Relaxed structures: Mn4FeNi5

Films of Mn4FeNi5 were cut with (100) or (110) faces. Each has the bulk's composition, and bare surfaces. Indices refer to the conventional cell of the ordered crystal (C2/m). On the cubic axes of the simpler crystal in which Mn and Fe aren't told apart, (100) is of the type {211} and (110) is of the type {321}. The in-plane lattice was held at the bulk's, and all atoms relaxed.

Mn4FeNi5 (C2/m), spin-polarized, relaxed in r2SCAN:
{"group": "C2/m", "cell": {"a": 12.153, "b": 4.152, "c": 5.024, "beta": 104.57}, "sites": [["Fe", "2a", 0, 0, 0], ["Mn", "4i", 0.1007, 0.5, 0.4055], ["Mn", "4i", 0.1997, 0, 0.8007], ["Ni", "2c", 0, 0, 0.5], ["Ni", "4i", 0.0972, 0.5, 0.9074], ["Ni", "4i", 0.1968, 0, 0.2962]]}

The (100) surface of Mn4FeNi5 (C2/m), 11.5 Å film, spin-polarized, relaxed in PBEsol:
20
Lattice="4.0843 0 0 0 4.9505 0 0 0 23.3509" pbc="T T F"
Mn 2.042 4.722 6.464
Ni 2.042 2.231 6.725
Mn 0 3.131 7.546
Ni 0 0.648 7.662
Fe 2.042 1.414 8.821
Ni 2.042 3.913 8.786
Ni 0 2.267 9.895
Mn 0 4.732 9.936
Ni 2.042 0.558 11.103
Mn 2.042 3.027 11.097
Ni 0 3.858 12.248
Mn 0 1.388 12.254
Mn 2.042 4.634 13.415
Ni 2.042 2.149 13.456
Fe 0 3.001 14.53
Ni 0 0.502 14.565
Ni 2.042 3.767 15.689
Mn 2.042 1.284 15.805
Ni 0 2.184 16.626
Mn 0 4.644 16.887

The (100) surface of Mn4FeNi5 (C2/m), 11.5 Å film, spin-polarized, relaxed in r2SCAN:
20
Lattice="4.1522 0 0 0 5.0237 0 0 0 23.3509" pbc="T T F"
Mn 2.076 4.763 6.352
Ni 2.076 2.248 6.655
Mn 0 3.136 7.448
Ni 0 0.613 7.62
Fe 2.076 1.394 8.728
Ni 2.076 3.927 8.722
Ni 0 2.237 9.866
Mn 0 4.749 9.91
Ni 2.076 0.571 11.063
Mn 2.076 3.071 11.082
Mn 0 1.41 12.269
Ni 0 3.91 12.288
Mn 2.076 4.755 13.441
Ni 2.076 2.244 13.485
Ni 0 0.554 14.629
Fe 0 3.086 14.623
Ni 2.076 3.867 15.731
Mn 2.076 1.345 15.903
Ni 0 2.233 16.696
Mn 0 4.742 16.999

The (110) surface of Mn4FeNi5 (C2/m), 7.7 Å film, spin-polarized, relaxed in PBEsol:
20
Lattice="4.9505 -0.0001 0 -1.472 6.1146 0 0 0 19.9434" pbc="T T F"
Mn 1.869 5.79 6.501
Ni -0.607 5.745 6.758
Mn 3.422 3.526 7.198
Ni 0.954 3.592 7.402
Fe 0.022 1.432 7.979
Ni 2.497 1.392 8.066
Ni 2.638 5.356 8.766
Mn 0.153 5.318 8.862
Ni 4.196 3.096 9.606
Mn 1.714 3.153 9.593
Ni 0.754 0.996 10.337
Mn 3.236 0.939 10.35
Mn 3.326 4.889 11.082
Ni 0.84 4.851 11.178
Ni 2.454 2.7 11.878
Fe -0.023 2.66 11.965
Ni 3.996 0.5 12.541
Mn 1.528 0.566 12.746
Ni -0.865 4.462 13.186
Mn 1.609 4.417 13.442

The (110) surface of Mn4FeNi5 (C2/m), 7.7 Å film, spin-polarized, relaxed in r2SCAN:
20
Lattice="5.0237 -0.0134 0 -1.5101 6.2401 0 0 0 19.9434" pbc="T T F"
Mn 1.787 5.884 6.471
Ni -0.769 5.885 6.756
Mn 3.404 3.578 7.142
Ni 0.889 3.638 7.379
Ni 2.477 1.411 8.047
Fe -0.045 1.474 7.955
Mn 0.115 5.418 8.838
Ni 2.631 5.437 8.777
Mn 1.715 3.197 9.587
Ni 4.233 3.158 9.598
Ni 0.779 1.002 10.346
Mn 3.297 0.964 10.356
Mn 3.388 4.983 11.106
Ni 0.871 4.963 11.167
Ni 2.536 2.749 11.896
Fe 0.034 2.7 11.988
Ni 4.124 0.523 12.565
Mn 1.609 0.583 12.801
Ni -0.752 4.529 13.188
Mn 1.716 4.516 13.473
